Relaxed structures: Nb4Mo3Ru

In Nb4Mo3Ru, a fraction x of the Ru atoms was replaced by Ir. Every composition used one cell of 16 atoms with 2 of these sites, and the atoms and the lattice relaxed.

Nb8Mo6IrRu (Fmmm), relaxed in PBEsol (VASP):
{"group": "Fmmm", "cell": {"a": 6.359, "b": 9.023, "c": 17.979}, "sites": [["Ir", "4a", 0, 0, 0], ["Mo", "8i", 0, 0, 0.2498], ["Mo", "16m", 0, 0.2495, 0.1227], ["Nb", "8e", 0.25, 0.25, 0], ["Nb", "8f", 0.25, 0.25, 0.25], ["Nb", "16n", 0.2483, 0, 0.3745], ["Ru", "4b", 0, 0, 0.5]]}

Nb4Mo3Ir (Pmmm), relaxed in PBEsol (VASP):
{"group": "Pmmm", "cell": {"a": 3.2, "b": 4.509, "c": 8.966}, "sites": [["Ir", "1h", 0.5, 0.5, 0.5], ["Mo", "1f", 0.5, 0.5, 0], ["Mo", "2s", 0.5, 0, 0.2552], ["Nb", "1a", 0, 0, 0], ["Nb", "1c", 0, 0, 0.5], ["Nb", "2r", 0, 0.5, 0.248]]}
